Relaxed structures: Co2P

Biaxial strain was applied to Co2P in the (001) plane. Positive strain is tensile. The atoms and the rest of the lattice relaxed, so that the only stress is the imposed one.

Co2P (Fm-3m), relaxed in LDA (GPAW):
{"group": "Fm-3m", "cell": {"a": 5.069}, "sites": [["Co", "8c", 0.25, 0.25, 0.25], ["P", "4a", 0, 0, 0]]}

Co2P (Fm-3m), +0.75% biaxial strain in the (001) plane, relaxed in PBEsol (our DFT code):
{"group": "I4/mmm", "cell": {"a": 3.63, "c": 5.073}, "sites": [["Co", "4d", 0, 0.5, 0.25], ["P", "2a", 0, 0, 0]]}

Co2P (Fm-3m), +0.75% biaxial strain in the (001) plane, relaxed in LDA (GPAW):
{"group": "I4/mmm", "cell": {"a": 3.611, "c": 5.046}, "sites": [["Co", "4d", 0, 0.5, 0.25], ["P", "2a", 0, 0, 0]]}

Co2P (Fm-3m), +1.5% biaxial strain in the (001) plane, relaxed in PBEsol (our DFT code):
{"group": "I4/mmm", "cell": {"a": 3.657, "c": 5.053}, "sites": [["Co", "4d", 0, 0.5, 0.25], ["P", "2a", 0, 0, 0]]}

Co2P (Fm-3m), +1.5% biaxial strain in the (001) plane, relaxed in LDA (GPAW):
{"group": "I4/mmm", "cell": {"a": 3.638, "c": 5.024}, "sites": [["Co", "4d", 0, 0.5, 0.25], ["P", "2a", 0, 0, 0]]}

Co2P (Fm-3m), +2.25% biaxial strain in the (001) plane, relaxed in PBEsol (our DFT code):
{"group": "I4/mmm", "cell": {"a": 3.684, "c": 5.033}, "sites": [["Co", "4d", 0, 0.5, 0.25], ["P", "2a", 0, 0, 0]]}

Co2P (Fm-3m), +2.25% biaxial strain in the (001) plane, relaxed in LDA (GPAW):
{"group": "I4/mmm", "cell": {"a": 3.665, "c": 5.003}, "sites": [["Co", "4d", 0, 0.5, 0.25], ["P", "2a", 0, 0, 0]]}

Co2P (Fm-3m), +2.25% biaxial strain in the (001) plane, relaxed in r2SCAN (VASP):
{"group": "I4/mmm", "cell": {"a": 3.691, "c": 5.047}, "sites": [["Co", "4d", 0, 0.5, 0.25], ["P", "2a", 0, 0, 0]]}

Co2P (Fm-3m), +2.25% biaxial strain in the (001) plane, other dimensions held, relaxed in PBEsol (our DFT code):
{"group": "I4/mmm", "cell": {"a": 3.684, "c": 5.095}, "sites": [["Co", "4d", 0, 0.5, 0.25], ["P", "2a", 0, 0, 0]]}

Co2P (Fm-3m), +2.25% biaxial strain in the (001) plane, other dimensions held, relaxed in LDA (GPAW):
{"group": "I4/mmm", "cell": {"a": 3.665, "c": 5.069}, "sites": [["Co", "4d", 0, 0.5, 0.25], ["P", "2a", 0, 0, 0]]}
